Computed properties of In5AlP4Sb2 (Pmm2)

The starting structure is that of InP (F-43m), with 1/3 of the P replaced by Sb and 1/6 of the In replaced by Al in one ordered arrangement.

We optimised the atoms and lattice with plane-wave r2SCAN in VASP, keeping the symmetry. We then ran the hybrid HSE06 (VASP) on the result. For comparison we relaxed it with PBEsol (VASP).

Computing times, on virtual CPUs of a shared Intel Xeon server
Method | k-points | One run
r2SCAN (VASP) | 6×2×4 | not given
r2SCAN (GPAW) | 6×2×4 | 4.2 min on 8 CPUs
PBEsol (VASP) | 6×2×4 | not given
LAK (VASP) | 6×2×4 | not given
MVS (VASP) | 6×2×4 | not given
HSE06 (VASP) | 3×1×2 | not given
PBEsol0 (PySCF) | 3×1×2 | not given
One run is the wall time to compute the 12-atom cell from scratch, at fixed geometry with those k-points, plus any analysis of its bands, orbitals and charges, which differs between methods.

Spin-orbit coupling is left out of the properties listed below, though the crystal holds Sb. The formation energy's elemental references include orthorhombic P.

{"space_group": "Pmm2 (No. 25)", "abc_angstrom": [4.261, 12.867, 6.048], "angles": [90, 90, 90], "sites": [["Al", "1c", 0.5, 0, 0.5183], ["P", "1a", 0, 0, 0.7186], ["P", "2g", 0, 0.3401, 0.7567], ["P", "1d", 0.5, 0.5, 0.2557], ["In", "2g", 0, 0.165, 0.9653], ["In", "2h", 0.5, 0.3444, 0.5159], ["In", "1b", 0, 0.5, 0.0159], ["Sb", "2h", 0.5, 0.1641, 0.2579]]}

Property | r2SCAN | HSE06 | PBEsol
Band gap (eV) | 0.44 | 0.78 | 0.03
Formation energy (eV/atom) | −0.312 | n/a | −0.151
Volume per atom (Å³) | 27.63 | n/a | 27.29
Harmonic-mean electron mass (m_e) | 0.066 | n/a | n/a
Harmonic-mean hole mass (m_e) | 0.14 | n/a | n/a

In r2SCAN the gap is direct; the valence edge is mainly Sb p and P p; the conduction edge is mainly In s and P s. The hybrid PBEsol0 in the program PySCF disagrees on the band gap, giving 1.32 eV. MVS in the program VASP disagrees on the band gap, giving 1.12 eV.

At 0 K, the machine-learned potential PET-OMat-S finds no imaginary vibration in a supercell of 48 atoms.